Computed properties of BaSr3Au4Pb4 (C2/m)

BaSr3Au4Pb4 was derived from BaAuSn (P63/mmc) by replacing 75% of the Ba by Sr in an ordered pattern, then replacing Sn by Pb.

The geometry is from r2SCAN (VASP, 520 eV cutoff) under symmetry constraints. Values from PBEsol (VASP), the machine-learned potential SevenNet-l3i5 and vdW-DF2 (VASP) follow a separate relaxation.

Computing times, on virtual CPUs of a shared Intel Xeon server
Method | k-points | One run
r2SCAN (VASP) | 7×4×7 | 3.7 min on 16 CPUs
PBEsol (VASP) | 7×4×7 | 4 min on 8 CPUs
vdW-DF2 (VASP) | 7×4×7 | 3 min on 16 CPUs
TPSS (VASP) | 7×4×7 | 8.8 min on 16 CPUs
SevenNet-l3i5 | n/a | under 1 s on 1 CPU
One run is the wall time to compute the 12-atom cell from scratch, at fixed geometry with those k-points, plus any analysis of its bands, orbitals and charges, which differs between methods.

vdW-DF2 is the second nonlocal van der Waals functional, made for molecules. The density of states is a broadened average over interpolated bands, and can be 20% or more from the value at the Fermi level itself.

The crystal is monoclinic (C2/m). Its primitive cell in extended XYZ format, in Å:
12
Lattice="-4.9389 0 0 0 8.5411 0.0277 2.4695 -4.3071 -8.4564" pbc="T T T"
Pb -2.469 7.081 -1.635
Pb 0 2.934 -2.258
Pb 0 -2.97 -6.184
Pb -2.469 1.424 -6.779
Sr -2.469 -4.018 -8.443
Sr -2.469 3.981 0.001
Sr -2.469 4.252 -4.207
Ba 0 -0.018 -4.221
Au -2.469 -1.448 -6.364
Au 0 2.816 -6.883
Au 0 5.689 -1.532
Au -2.469 1.411 -2.079

Formation energy (eV/atom): r2SCAN gives −0.676, PBEsol gives −0.575, SevenNet-l3i5 gives −0.611, vdW-DF2 gives −0.668
Volume per atom (Å³): r2SCAN gives 29.68, PBEsol gives 27.89, SevenNet-l3i5 gives 30.94, vdW-DF2 gives 33.53
Bulk modulus (GPa): SevenNet-l3i5 gives 37
Density of states within 0.4 eV of E_F (states/eV per atom): r2SCAN gives 0.52, PBEsol gives 0.47, vdW-DF2 gives 0.64

It has no band gap in r2SCAN.

At 0 K, SevenNet-l3i5 finds no imaginary vibration in a supercell of 48 atoms.